Relaxed structures: CoNiSi2

One point defect at a time was put into CoNiSi2: Si vacancy (next to 4 Co, 3 Ni and 6 Si); Ni-on-Co antisite. The perfect cell has 32 atoms. Its lattice was held, and the atoms relaxed.

CoNiSi2 (P21), relaxed in PBE:
{"group": "P2_1", "cell": {"a": 4.46, "b": 4.467, "c": 4.469, "beta": 90.29}, "sites": [["Co", "2a", 0.106, 0.852, 0.8494], ["Ni", "2a", 0.4008, 0.6465, 0.3542], ["Si", "2a", 0.0914, 0.3463, 0.6578], ["Si", "2a", 0.4016, 0.1552, 0.1516]]}

A neutral Si vacancy (next to 4 Co, 3 Ni and 6 Si) in CoNiSi2 (P21), 32-atom cell, relaxed in PBE:
31
Lattice="4.4484 4.4666 4.4581 -4.4484 4.4666 -4.4581 -4.4709 4.4666 4.4807" pbc="T T T"
Ni -1.789 2.851 -1.589
Si -1.803 5.184 -0.691
Co -3.979 5.951 -0.639
Co -0.506 3.828 0.571
Si -2.74 7.449 0.584
Si -2.653 2.946 0.71
Si -7.12 7.411 0.691
Co -0.496 8.289 0.68
Co -4.963 8.274 0.765
Si -4.853 6.008 1.538
Si -0.374 1.62 1.567
Ni -2.67 5.112 1.601
Si -0.372 5.94 1.581
Ni -7.146 9.591 1.599
Ni -2.688 9.583 1.591
Ni -1.795 2.89 2.887
Ni 2.71 2.874 2.861
Ni -1.81 7.339 2.852
Si -4.066 8.225 2.944
Si 0.374 8.243 2.939
Si -1.695 5.124 3.755
Si 2.605 5.122 3.754
Co -3.96 6.02 3.82
Co 0.496 6.121 3.832
Si -1.791 9.642 3.784
Co -3.974 10.507 3.837
Si -2.737 7.43 5.207
Co -0.53 8.273 5.159
Si -0.414 6.003 5.993
Ni -2.693 9.587 6.06
Si 0.395 8.241 7.426

A neutral Ni-on-Co antisite in CoNiSi2 (P21), 32-atom cell, relaxed in PBE:
32
Lattice="4.4484 4.4666 4.4581 -4.4484 4.4666 -4.4581 -4.4709 4.4666 4.4807" pbc="T T T"
Ni -1.789 2.899 -1.573
Ni -6.219 7.346 -1.565
Si -1.756 5.162 -0.671
Ni -4.004 6.026 -0.675
Si -2.672 2.935 0.685
Co -0.464 3.8 0.684
Si -7.12 7.394 0.688
Si -2.668 7.396 0.685
Co -4.921 8.259 0.69
Co -0.47 8.267 0.671
Si -0.431 1.542 1.499
Si -0.411 6.015 1.53
Ni -2.674 5.131 1.572
Si -4.874 6.014 1.57
Ni -7.145 9.589 1.625
Ni -2.682 9.592 1.584
Ni 2.65 2.894 2.887
Si 0.404 3.814 2.942
Ni -1.799 7.347 2.895
Si 0.395 8.218 2.925
Si -4.055 8.245 2.953
Si -1.802 5.151 3.807
Si 2.658 5.162 3.786
Co -3.992 6.033 3.803
Co 0.457 6.041 3.803
Si -1.83 9.606 3.793
Co -3.996 10.512 3.801
Co -0.481 8.289 5.137
Si -2.681 7.387 5.161
Si -0.431 6.021 6.002
Ni -2.682 9.597 6.054
Si 0.399 8.247 7.401
